Relaxed structures: LaY2AlC

One point defect at a time was put into LaY2AlC: C vacancy; La vacancy; Al-on-La antisite. The perfect cell has 40 atoms. Its lattice was held, and the atoms relaxed.

LaY2AlC (P4/mmm), relaxed in r2SCAN:
{"group": "P4/mmm", "cell": {"a": 4.934, "c": 5.169}, "sites": [["Al", "1c", 0.5, 0.5, 0], ["C", "1b", 0, 0, 0.5], ["La", "1a", 0, 0, 0], ["Y", "2e", 0, 0.5, 0.5]]}

LaY2AlC (P4/mmm), relaxed in PBEsol:
{"group": "P4/mmm", "cell": {"a": 4.879, "c": 5.071}, "sites": [["Al", "1c", 0.5, 0.5, 0], ["C", "1b", 0, 0, 0.5], ["La", "1a", 0, 0, 0], ["Y", "2e", 0, 0.5, 0.5]]}

LaY2AlC (P4/mmm), relaxed in r2SCAN+SOC:
{"group": "P4/mmm", "cell": {"a": 4.932, "c": 5.168}, "sites": [["Al", "1c", 0.5, 0.5, 0], ["C", "1b", 0, 0, 0.5], ["La", "1a", 0, 0, 0], ["Y", "2e", 0, 0.5, 0.5]]}

A neutral C vacancy in LaY2AlC (P4/mmm), 40-atom cell, relaxed in r2SCAN:
{"group": "I4/mmm", "cell": {"a": 13.955, "c": 10.337}, "sites": [["Al", "16n", 0, 0.2487, 0.2505], ["C", "2a", 0, 0, 0], ["C", "4c", 0, 0.5, 0], ["C", "8h", 0.2477, 0.2477, 0.5], ["La", "4d", 0, 0.5, 0.25], ["La", "4e", 0, 0, 0.2439], ["La", "8f", 0.25, 0.25, 0.25], ["Y", "8h", 0.1255, 0.1255, 0], ["Y", "8h", 0.1291, 0.1291, 0.5], ["Y", "16l", 0.1244, 0.3752, 0]]}

A neutral C vacancy in LaY2AlC (P4/mmm), 40-atom cell, relaxed in PBEsol:
{"group": "I4/mmm", "cell": {"a": 13.801, "c": 10.142}, "sites": [["Al", "16n", 0, 0.2487, 0.2502], ["C", "2a", 0, 0, 0], ["C", "4c", 0, 0.5, 0], ["C", "8h", 0.2473, 0.2473, 0.5], ["La", "4d", 0, 0.5, 0.25], ["La", "4e", 0, 0, 0.2444], ["La", "8f", 0.25, 0.25, 0.25], ["Y", "8h", 0.1255, 0.1255, 0], ["Y", "8h", 0.1284, 0.1284, 0.5], ["Y", "16l", 0.1247, 0.3751, 0]]}

A neutral C vacancy in LaY2AlC (P4/mmm), 40-atom cell, relaxed in r2SCAN+SOC:
{"group": "I4/mmm", "cell": {"a": 13.951, "c": 10.336}, "sites": [["Al", "16n", 0, 0.2486, 0.2493], ["C", "2b", 0, 0, 0.5], ["C", "4c", 0, 0.5, 0], ["C", "8h", 0.2478, 0.2478, 0], ["La", "4d", 0, 0.5, 0.25], ["La", "4e", 0, 0, 0.2561], ["La", "8f", 0.25, 0.25, 0.25], ["Y", "8h", 0.1255, 0.1255, 0.5], ["Y", "8h", 0.1291, 0.1291, 0], ["Y", "16l", 0.1244, 0.3752, 0.5]]}

A neutral La vacancy in LaY2AlC (P4/mmm), 40-atom cell, relaxed in r2SCAN:
{"group": "I4/mmm", "cell": {"a": 13.955, "c": 10.337}, "sites": [["Al", "8i", 0, 0.2594, 0], ["Al", "8j", 0, 0.2538, 0.5], ["C", "4d", 0, 0.5, 0.25], ["C", "4e", 0, 0, 0.2555], ["C", "8f", 0.25, 0.25, 0.25], ["La", "2b", 0, 0, 0.5], ["La", "4c", 0, 0.5, 0], ["La", "8h", 0.2396, 0.2396, 0.5], ["Y", "16k", 0.1255, 0.3745, 0.25], ["Y", "16m", 0.1215, 0.1215, 0.2195]]}

A neutral La vacancy in LaY2AlC (P4/mmm), 40-atom cell, relaxed in PBEsol:
{"group": "I4/mmm", "cell": {"a": 13.801, "c": 10.142}, "sites": [["Al", "8i", 0, 0.2603, 0], ["Al", "8j", 0, 0.2528, 0.5], ["C", "4d", 0, 0.5, 0.25], ["C", "4e", 0, 0, 0.2553], ["C", "8f", 0.25, 0.25, 0.25], ["La", "2b", 0, 0, 0.5], ["La", "4c", 0, 0.5, 0], ["La", "8h", 0.2392, 0.2392, 0.5], ["Y", "16k", 0.1253, 0.3747, 0.25], ["Y", "16m", 0.1218, 0.1218, 0.22]]}

A neutral La vacancy in LaY2AlC (P4/mmm), 40-atom cell, relaxed in r2SCAN+SOC:
{"group": "I4/mmm", "cell": {"a": 13.951, "c": 10.336}, "sites": [["Al", "8i", 0, 0.2596, 0], ["Al", "8j", 0, 0.2539, 0.5], ["C", "4d", 0, 0.5, 0.25], ["C", "4e", 0, 0, 0.2557], ["C", "8f", 0.25, 0.25, 0.25], ["La", "2b", 0, 0, 0.5], ["La", "4c", 0, 0.5, 0], ["La", "8h", 0.2397, 0.2397, 0.5], ["Y", "16k", 0.1254, 0.3746, 0.25], ["Y", "16m", 0.1216, 0.1216, 0.2196]]}

A neutral Al-on-La antisite in LaY2AlC (P4/mmm), 40-atom cell, relaxed in r2SCAN:
{"group": "I4/mmm", "cell": {"a": 13.955, "c": 10.337}, "sites": [["Al", "2a", 0, 0, 0], ["Al", "8i", 0, 0.2528, 0], ["Al", "8j", 0, 0.2495, 0.5], ["C", "4d", 0, 0.5, 0.25], ["C", "4e", 0, 0, 0.2136], ["C", "8f", 0.25, 0.25, 0.25], ["La", "2b", 0, 0, 0.5], ["La", "4c", 0, 0.5, 0], ["La", "8h", 0.236, 0.236, 0.5], ["Y", "16k", 0.1256, 0.3744, 0.25], ["Y", "16m", 0.1241, 0.1241, 0.215]]}

A neutral Al-on-La antisite in LaY2AlC (P4/mmm), 40-atom cell, relaxed in PBEsol:
{"group": "I4/mmm", "cell": {"a": 13.801, "c": 10.142}, "sites": [["Al", "2a", 0, 0, 0], ["Al", "8i", 0, 0.2526, 0], ["Al", "8j", 0, 0.2492, 0.5], ["C", "4d", 0, 0.5, 0.25], ["C", "4e", 0, 0, 0.2189], ["C", "8f", 0.25, 0.25, 0.25], ["La", "2b", 0, 0, 0.5], ["La", "4c", 0, 0.5, 0], ["La", "8h", 0.2364, 0.2364, 0.5], ["Y", "16k", 0.1256, 0.3744, 0.25], ["Y", "16m", 0.124, 0.124, 0.2176]]}

A neutral Al-on-La antisite in LaY2AlC (P4/mmm), 40-atom cell, relaxed in r2SCAN+SOC:
{"group": "I4/mmm", "cell": {"a": 13.951, "c": 10.336}, "sites": [["Al", "2a", 0, 0, 0], ["Al", "8i", 0, 0.2529, 0], ["Al", "8j", 0, 0.2495, 0.5], ["C", "4d", 0, 0.5, 0.25], ["C", "4e", 0, 0, 0.2138], ["C", "8f", 0.25, 0.25, 0.25], ["La", "2b", 0, 0, 0.5], ["La", "4c", 0, 0.5, 0], ["La", "8h", 0.236, 0.236, 0.5], ["Y", "16k", 0.1257, 0.3743, 0.25], ["Y", "16m", 0.1241, 0.1241, 0.2149]]}
